Relaxed structures: Hf2Ge

The outermost plane of Hf on both faces of a (101) film of Hf2Ge was replaced by Li, Al or Zn. The film has 12 atoms in its cell. They relaxed, at the in-plane lattice that an earlier step gave it.

A (101) film of Hf2Ge, about 8 Å thick, relaxed in PBEsol (VASP):
12
Lattice="5.3312 0 0 -1.3012 5.17 0 0 0 19.9352" pbc="T T F"
Ge 3.415 1.527 6.691
Hf 0.705 2.364 6.683
Hf 3.45 4.341 7.394
Hf 0.707 4.916 8.492
Ge 2.126 2.512 8.98
Hf 4.787 1.736 9.289
Hf 3.399 4.35 10.646
Ge 0.729 3.574 10.955
Hf 2.148 1.17 11.443
Hf 4.736 1.745 12.542
Ge -0.56 4.559 13.244
Hf 2.15 3.722 13.252

A (101) film of Hf2Ge, about 8 Å thick, with Li for the outermost Hf, relaxed in PBEsol (VASP):
12
Lattice="5.3312 0 0 -1.3012 5.17 0 0 0 19.5946" pbc="T T F"
Li 0.742 2.289 6.439
Ge 3.41 1.566 6.653
Hf 3.414 4.348 7.292
Hf 0.716 4.936 8.431
Ge 2.076 2.494 8.72
Hf 4.758 1.751 9.16
Hf 3.428 4.335 10.435
Ge 0.779 3.591 10.875
Hf 2.139 1.149 11.164
Hf 4.772 1.738 12.302
Ge -0.555 4.519 12.942
Li 2.113 3.797 13.156

A (101) film of Hf2Ge, about 8 Å thick, with Al for the outermost Hf, relaxed in PBEsol (VASP):
12
Lattice="5.3312 0 0 -1.3012 5.17 0 0 0 19.5946" pbc="T T F"
Ge 3.416 1.508 6.504
Al 0.665 2.409 6.717
Hf 3.428 4.256 7.138
Hf 0.703 4.93 8.374
Ge 2.116 2.505 8.826
Hf 4.721 1.744 9.209
Hf 3.465 4.341 10.385
Ge 0.739 3.581 10.768
Hf 2.152 1.156 11.221
Hf 4.758 1.83 12.457
Al 2.19 3.677 12.878
Ge -0.561 4.578 13.091

A (101) film of Hf2Ge, about 8 Å thick, with Zn for the outermost Hf, relaxed in PBEsol (VASP):
12
Lattice="5.3312 0 0 -1.3012 5.17 0 0 0 19.5946" pbc="T T F"
Ge 3.302 1.608 6.569
Zn 0.527 2.589 6.77
Hf 3.394 4.35 7.212
Hf 0.709 4.929 8.39
Ge 2.128 2.492 8.784
Hf 4.747 1.741 9.188
Hf 3.44 4.345 10.407
Ge 0.727 3.594 10.811
Hf 2.146 1.157 11.204
Hf 4.792 1.736 12.382
Zn 2.328 3.497 12.824
Ge -0.447 4.478 13.026
